Relaxed structures: Ba3SrH6N2Se12

Hydrostatic pressure was applied to Ba3SrH6N2Se12. The atoms and the lattice relaxed at each pressure.

Ba3SrH6N2Se12 (P-6), relaxed in r2SCAN+D3(BJ):
{"group": "P-6", "cell": {"a": 8.484, "c": 8.996}, "sites": [["Ba", "1b", 0, 0, 0.5], ["Ba", "1c", "1/3", "2/3", 0], ["Ba", "1d", "1/3", "2/3", 0.5], ["H", "6l", 0.3621, 0.0326, 0.2438], ["N", "1e", "2/3", "1/3", 0], ["N", "1f", "2/3", "1/3", 0.5], ["Se", "3j", 0.449, 0.3297, 0], ["Se", "3k", 0.4515, 0.3337, 0.5], ["Se", "6l", 0.1397, 0.327, 0.2444], ["Sr", "1a", 0, 0, 0]]}

Ba3SrH6N2Se12 (P-6), at 2 GPa, relaxed in r2SCAN:
{"group": "P-6", "cell": {"a": 8.382, "c": 8.863}, "sites": [["Ba", "1b", 0, 0, 0.5], ["Ba", "1c", "1/3", "2/3", 0], ["Ba", "1d", "1/3", "2/3", 0.5], ["H", "6l", 0.3678, 0.0376, 0.2441], ["N", "1e", "2/3", "1/3", 0], ["N", "1f", "2/3", "1/3", 0.5], ["Se", "3j", 0.4465, 0.3295, 0], ["Se", "3k", 0.4492, 0.3338, 0.5], ["Se", "6l", 0.1365, 0.3269, 0.2445], ["Sr", "1a", 0, 0, 0]]}

Ba3SrH6N2Se12 (P-6), at 2 GPa, relaxed in PBE:
{"group": "P-6", "cell": {"a": 8.412, "c": 8.886}, "sites": [["Ba", "1b", 0, 0, 0.5], ["Ba", "1c", "1/3", "2/3", 0], ["Ba", "1d", "1/3", "2/3", 0.5], ["H", "6l", 0.3634, 0.0335, 0.2428], ["N", "1e", "2/3", "1/3", 0], ["N", "1f", "2/3", "1/3", 0.5], ["Se", "3j", 0.445, 0.329, 0], ["Se", "3k", 0.4478, 0.3337, 0.5], ["Se", "6l", 0.1421, 0.3272, 0.2445], ["Sr", "1a", 0, 0, 0]]}

Ba3SrH6N2Se12 (P-6), at 4 GPa, relaxed in r2SCAN:
{"group": "P-6", "cell": {"a": 8.256, "c": 8.678}, "sites": [["Ba", "1b", 0, 0, 0.5], ["Ba", "1c", "1/3", "2/3", 0], ["Ba", "1d", "1/3", "2/3", 0.5], ["H", "6l", 0.3752, 0.043, 0.2447], ["N", "1e", "2/3", "1/3", 0], ["N", "1f", "2/3", "1/3", 0.5], ["Se", "3j", 0.4436, 0.3292, 0], ["Se", "3k", 0.4466, 0.3338, 0.5], ["Se", "6l", 0.1325, 0.3269, 0.2445], ["Sr", "1a", 0, 0, 0]]}

Ba3SrH6N2Se12 (P-6), at 4 GPa, relaxed in PBE:
{"group": "P-6", "cell": {"a": 8.28, "c": 8.667}, "sites": [["Ba", "1b", 0, 0, 0.5], ["Ba", "1c", "1/3", "2/3", 0], ["Ba", "1d", "1/3", "2/3", 0.5], ["H", "6l", 0.3709, 0.04, 0.2433], ["N", "1e", "2/3", "1/3", 0], ["N", "1f", "2/3", "1/3", 0.5], ["Se", "3j", 0.4417, 0.3287, 0], ["Se", "3k", 0.4449, 0.3336, 0.5], ["Se", "6l", 0.138, 0.3271, 0.2446], ["Sr", "1a", 0, 0, 0]]}

Ba3SrH6N2Se12 (P-6), at 8 GPa, relaxed in r2SCAN:
{"group": "P-6", "cell": {"a": 8.069, "c": 8.392}, "sites": [["Ba", "1b", 0, 0, 0.5], ["Ba", "1c", "1/3", "2/3", 0], ["Ba", "1d", "1/3", "2/3", 0.5], ["H", "6l", 0.3888, 0.0526, 0.2455], ["N", "1e", "2/3", "1/3", 0], ["N", "1f", "2/3", "1/3", 0.5], ["Se", "3j", 0.439, 0.3289, 0], ["Se", "3k", 0.4423, 0.3337, 0.5], ["Se", "6l", 0.1248, 0.3267, 0.2445], ["Sr", "1a", 0, 0, 0]]}

Ba3SrH6N2Se12 (P-6), at 8 GPa, relaxed in PBE:
{"group": "P-6", "cell": {"a": 8.078, "c": 8.374}, "sites": [["Ba", "1b", 0, 0, 0.5], ["Ba", "1c", "1/3", "2/3", 0], ["Ba", "1d", "1/3", "2/3", 0.5], ["H", "6l", 0.3866, 0.0512, 0.244], ["N", "1e", "2/3", "1/3", 0], ["N", "1f", "2/3", "1/3", 0.5], ["Se", "3j", 0.437, 0.3286, 0], ["Se", "3k", 0.4404, 0.3337, 0.5], ["Se", "6l", 0.1287, 0.3269, 0.2446], ["Sr", "1a", 0, 0, 0]]}

Ba3SrH6N2Se12 (P-6), at 8 GPa, relaxed in r2SCAN+D3(BJ):
{"group": "P-6", "cell": {"a": 8.029, "c": 8.325}, "sites": [["Ba", "1b", 0, 0, 0.5], ["Ba", "1c", "1/3", "2/3", 0], ["Ba", "1d", "1/3", "2/3", 0.5], ["H", "6l", 0.3926, 0.0533, 0.2455], ["N", "1e", "2/3", "1/3", 0], ["N", "1f", "2/3", "1/3", 0.5], ["Se", "3j", 0.438, 0.3286, 0], ["Se", "3k", 0.4414, 0.3335, 0.5], ["Se", "6l", 0.1231, 0.3266, 0.2445], ["Sr", "1a", 0, 0, 0]]}
